Relaxed structures: AlBN2

In AlBN2, every N atom was replaced by P, As or Sb. Each began in the structure of AlBN2, and the atoms and the lattice relaxed within its symmetry.

AlBN2 (P-6m2), unstable to distortion according to a learned potential, relaxed in PBE+D3(BJ) (GPAW) (doubtful):
{"group": "P-6m2", "cell": {"a": 2.876, "c": 6.766}, "sites": [["Al", "1a", 0, 0, 0], ["B", "1b", 0, 0, 0.5], ["N", "1c", "1/3", "2/3", 0], ["N", "1f", "2/3", "1/3", 0.5]]}

AlBN2 (P-6m2), unstable to distortion according to a learned potential, relaxed in LDA (ABINIT):
{"group": "P-6m2", "cell": {"a": 2.838, "c": 6.804}, "sites": [["Al", "1a", 0, 0, 0], ["B", "1b", 0, 0, 0.5], ["N", "1c", "1/3", "2/3", 0], ["N", "1f", "2/3", "1/3", 0.5]]}

AlBP2 (P-6m2), unstable to distortion according to a learned potential, relaxed in r2SCAN+rVV10 (VASP):
{"group": "P-6m2", "cell": {"a": 3.624, "c": 7.371}, "sites": [["Al", "1a", 0, 0, 0], ["B", "1b", 0, 0, 0.5], ["P", "1c", "1/3", "2/3", 0], ["P", "1f", "2/3", "1/3", 0.5]]}

AlBAs2 (P-6m2), unstable to distortion according to a learned potential, relaxed in PBE+D3(BJ) (GPAW) (doubtful):
{"group": "P-6m2", "cell": {"a": 3.803, "c": 6.699}, "sites": [["Al", "1a", 0, 0, 0], ["As", "1c", "1/3", "2/3", 0], ["As", "1f", "2/3", "1/3", 0.5], ["B", "1b", 0, 0, 0.5]]}

AlBAs2 (P-6m2), unstable to distortion according to a learned potential, relaxed in LDA (ABINIT):
{"group": "P-6m2", "cell": {"a": 3.746, "c": 6.921}, "sites": [["Al", "1a", 0, 0, 0], ["As", "1c", "1/3", "2/3", 0], ["As", "1f", "2/3", "1/3", 0.5], ["B", "1b", 0, 0, 0.5]]}

AlBAs2 (P-6m2), unstable to distortion according to a learned potential, relaxed in r2SCAN+rVV10 (VASP) (doubtful: it relaxed to a cell whose proportions differ from the given one's by over 8%):
{"group": "P-6m2", "cell": {"a": 3.773, "c": 7.496}, "sites": [["Al", "1a", 0, 0, 0], ["As", "1c", "1/3", "2/3", 0], ["As", "1f", "2/3", "1/3", 0.5], ["B", "1b", 0, 0, 0.5]]}
